Relaxed structures: TaTi2C2Si

A uniaxial stress strained TaTi2C2Si along [11-20]. Positive strain is tensile. The atoms and the rest of the lattice relaxed, so that the only stress is the imposed one.

TaTi2C2Si (P-6m2), relaxed in LDA (GPAW):
{"group": "P-6m2", "cell": {"a": 3.056, "c": 17.478}, "sites": [["C", "2h", "1/3", "2/3", 0.1759], ["C", "2i", "2/3", "1/3", 0.3188], ["Si", "1a", 0, 0, 0], ["Si", "1b", 0, 0, 0.5], ["Ta", "2h", "1/3", "2/3", 0.3875], ["Ti", "2g", 0, 0, 0.2483], ["Ti", "2i", "2/3", "1/3", 0.1138]]}

TaTi2C2Si (P-6m2), -0.8% uniaxial strain along [11-20], relaxed in r2SCAN (VASP):
{"group": "Amm2", "cell": {"a": 17.703, "b": 3.079, "c": 5.385}, "sites": [["C", "4c", 0.1761, 0, 0.6669], ["C", "4c", 0.3197, 0, 0.3334], ["Si", "2a", 0, 0, 0.0014], ["Si", "2b", 0.5, 0, 0.9983], ["Ta", "4c", 0.3887, 0, 0.6659], ["Ti", "4c", 0.1137, 0, 0.3339], ["Ti", "4c", 0.2489, 0, 0.0002]]}

TaTi2C2Si (P-6m2), -0.8% uniaxial strain along [11-20], relaxed in LDA (GPAW):
{"group": "Amm2", "cell": {"a": 17.53, "b": 3.032, "c": 5.302}, "sites": [["C", "4c", 0.1758, 0, 0.6671], ["C", "4c", 0.3185, 0, 0.3332], ["Si", "2a", 0, 0, 0.0019], ["Si", "2b", 0.5, 0, 0.9978], ["Ta", "4c", 0.3874, 0, 0.6655], ["Ti", "4c", 0.1136, 0, 0.3343], ["Ti", "4c", 0.2482, 0, 0.0001]]}

TaTi2C2Si (P-6m2), +0.8% uniaxial strain along [11-20], relaxed in r2SCAN (VASP):
{"group": "Amm2", "cell": {"a": 17.611, "b": 3.129, "c": 5.366}, "sites": [["C", "4c", 0.1762, 0, 0.3335], ["C", "4c", 0.3202, 0, 0.6668], ["Si", "2a", 0, 0, 0.0013], ["Si", "2b", 0.5, 0, 0.9983], ["Ta", "4c", 0.3889, 0, 0.3327], ["Ti", "4c", 0.114, 0, 0.6671], ["Ti", "4c", 0.2493, 0, 0.0001]]}

TaTi2C2Si (P-6m2), +0.8% uniaxial strain along [11-20], relaxed in LDA (GPAW):
{"group": "Amm2", "cell": {"a": 17.426, "b": 3.08, "c": 5.284}, "sites": [["C", "4c", 0.176, 0, 0.3337], ["C", "4c", 0.319, 0, 0.6665], ["Si", "2a", 0, 0, 0.0018], ["Si", "2b", 0.5, 0, 0.9978], ["Ta", "4c", 0.3876, 0, 0.3322], ["Ti", "4c", 0.114, 0, 0.6676], ["Ti", "4c", 0.2485, 0, 0.0001]]}

TaTi2C2Si (P-6m2), +1.6% uniaxial strain along [11-20], relaxed in r2SCAN (VASP):
{"group": "Amm2", "cell": {"a": 17.567, "b": 3.154, "c": 5.356}, "sites": [["C", "4c", 0.1762, 0, 0.3335], ["C", "4c", 0.3204, 0, 0.6669], ["Si", "2a", 0, 0, 0.0026], ["Si", "2b", 0.5, 0, 0.9965], ["Ta", "4c", 0.3891, 0, 0.3323], ["Ti", "4c", 0.1141, 0, 0.6674], ["Ti", "4c", 0.2495, 0, 0.0003]]}

TaTi2C2Si (P-6m2), +1.6% uniaxial strain along [11-20], relaxed in LDA (GPAW):
{"group": "Amm2", "cell": {"a": 17.378, "b": 3.105, "c": 5.275}, "sites": [["C", "4c", 0.176, 0, 0.334], ["C", "4c", 0.3192, 0, 0.6664], ["Si", "2a", 0, 0, 0.0035], ["Si", "2b", 0.5, 0, 0.9957], ["Ta", "4c", 0.3877, 0, 0.3313], ["Ti", "4c", 0.1141, 0, 0.6684], ["Ti", "4c", 0.2487, 0, 0.0002]]}

TaTi2C2Si (P-6m2), +1.6% uniaxial strain along [11-20], other dimensions held, relaxed in r2SCAN (VASP):
{"group": "Amm2", "cell": {"a": 17.656, "b": 3.154, "c": 5.376}, "sites": [["C", "4c", 0.1765, 0, 0.3335], ["C", "4c", 0.3206, 0, 0.6669], ["Si", "2a", 0, 0, 0.0019], ["Si", "2b", 0.5, 0, 0.9973], ["Ta", "4c", 0.389, 0, 0.3325], ["Ti", "4c", 0.1146, 0, 0.6673], ["Ti", "4c", 0.2497, 0, 0.0002]]}

TaTi2C2Si (P-6m2), +1.6% uniaxial strain along [11-20], other dimensions held, relaxed in LDA (GPAW):
{"group": "Amm2", "cell": {"a": 17.477, "b": 3.105, "c": 5.293}, "sites": [["C", "4c", 0.1763, 0, 0.3339], ["C", "4c", 0.3194, 0, 0.6665], ["Si", "2a", 0, 0, 0.0027], ["Si", "2b", 0.5, 0, 0.9966], ["Ta", "4c", 0.3876, 0, 0.3317], ["Ti", "4c", 0.1145, 0, 0.6681], ["Ti", "4c", 0.2489, 0, 0.0002]]}
